Relaxed structures: RbAsF6

In RbAsF6, every As atom was replaced by P, Sb or Bi. Each began in the structure of RbAsF6, and the atoms and the lattice relaxed within its symmetry.

RbAsF6 (R-3), relaxed in LDA (CP2K):
{"group": "R-3", "cell": {"a": 7.234, "c": 7.236}, "sites": [["As", "3a", 0, 0, 0], ["F", "18f", 0.0534, 0.836, 0.1415], ["Rb", "3b", 0, 0, 0.5]]}

RbPF6 (R-3), relaxed in PBEsol (our DFT code) (doubtful: two programs disagree under PBEsol):
{"group": "R-3", "cell": {"a": 7.45, "c": 7.394}, "sites": [["F", "18f", 0.0801, 0.8765, 0.1277], ["P", "3a", 0, 0, 0], ["Rb", "3b", 0, 0, 0.5]]}

RbPF6 (R-3), relaxed in r2SCAN+D4 (our DFT code):
{"group": "R-3", "cell": {"a": 7.251, "c": 7.316}, "sites": [["F", "18f", 0.0595, 0.8555, 0.1282], ["P", "3a", 0, 0, 0], ["Rb", "3b", 0, 0, 0.5]]}

RbPF6 (R-3), relaxed in LDA (CP2K):
{"group": "R-3", "cell": {"a": 7.069, "c": 7.155}, "sites": [["F", "18f", 0.0568, 0.8486, 0.1314], ["P", "3a", 0, 0, 0], ["Rb", "3b", 0, 0, 0.5]]}

RbSbF6 (R-3), relaxed in r2SCAN (our DFT code):
{"group": "R-3", "cell": {"a": 7.616, "c": 7.703}, "sites": [["F", "18f", 0.0586, 0.835, 0.1454], ["Rb", "3b", 0, 0, 0.5], ["Sb", "3a", 0, 0, 0]]}

RbSbF6 (R-3), relaxed in PBEsol (our DFT code):
{"group": "R-3", "cell": {"a": 7.742, "c": 7.797}, "sites": [["F", "18f", 0.0702, 0.846, 0.1446], ["Rb", "3b", 0, 0, 0.5], ["Sb", "3a", 0, 0, 0]]}

RbSbF6 (R-3), relaxed in LDA (CP2K):
{"group": "R-3", "cell": {"a": 7.377, "c": 7.435}, "sites": [["F", "18f", 0.0506, 0.8213, 0.1537], ["Rb", "3b", 0, 0, 0.5], ["Sb", "3a", 0, 0, 0]]}

RbBiF6 (R-3), relaxed in LDA (CP2K):
{"group": "R-3", "cell": {"a": 7.44, "c": 7.52}, "sites": [["Bi", "3a", 0, 0, 0], ["F", "18f", 0.0496, 0.8133, 0.1626], ["Rb", "3b", 0, 0, 0.5]]}

RbSbF6 (R-3), held on the lattice of RbAsF6, relaxed in r2SCAN (our DFT code):
{"group": "R-3", "cell": {"a": 7.462, "c": 7.483}, "sites": [["F", "18f", 0.0533, 0.8274, 0.1497], ["Rb", "3b", 0, 0, 0.5], ["Sb", "3a", 0, 0, 0]]}

RbSbF6 (R-3), held on the lattice of RbAsF6, relaxed in PBEsol (our DFT code):
{"group": "R-3", "cell": {"a": 7.612, "c": 7.53}, "sites": [["F", "18f", 0.0614, 0.8361, 0.1497], ["Rb", "3b", 0, 0, 0.5], ["Sb", "3a", 0, 0, 0]]}

RbSbF6 (R-3), held on the lattice of RbAsF6, relaxed in LDA (CP2K):
{"group": "R-3", "cell": {"a": 7.233, "c": 7.236}, "sites": [["F", "18f", 0.047, 0.8151, 0.1577], ["Rb", "3b", 0, 0, 0.5], ["Sb", "3a", 0, 0, 0]]}
